Computed properties of BaLaAl2Ge2 (Pmm2)

This crystal was derived from CsLaAl2Ge2 (Pmm2; itself made from BaAlSi by substitution) by replacing Cs by Ba.

VASP relaxed the cell in PBE, with PBE PAW potentials (Al, Ge_d, Ba_sv, La), a 500 eV cutoff, Gaussian smearing of 0.1 eV. A copy was also relaxed with the machine-learned potential PET-MAD-S 1.6.

Computing times, on virtual CPUs of a shared server
Method | k-points | One run
PBE (VASP) | 9×8×5 | 3.6 min on 2 CPUs
r2SCAN (VASP) | 9×8×5 | 8.3 min on 4 CPUs
PET-MAD-S 1.6 | n/a | under 1 s on 1 CPU
One run is the wall time to compute the 6-atom cell from scratch, at fixed geometry with those k-points, plus any analysis of its bands, orbitals and charges, which differs between methods.

The density of states is a broadened average over interpolated bands, and can be 20% or more from the value at the Fermi level itself.

The crystal is orthorhombic, Pmm2 (No. 25), with a = 4.347 Å, b = 4.743 Å, c = 7.568 Å. Its sites are Al 1b (0, 1/2, 0.337), 1d (1/2, 1/2, 0.829); Ge 1d (1/2, 1/2, 0.173), 1b (0, 1/2, 0.662); Ba 1a (0, 0, 0.002); La 1c (1/2, 0, 0.498).

Method | Formation energy (eV/atom) | Volume per atom (Å³) | Bulk modulus (GPa) | Density of states at E_F (states/eV per atom)
PBE | −0.548 | 26.00 | n/a | 0.41
PET-MAD-S 1.6 | −0.655 | 25.83 | 57 | n/a

It has no band gap in PBE.

At 0 K, PET-MAD-S 1.6 finds it unstable, with imaginary vibration in a supercell of 24 atoms (down to 44i cm⁻¹).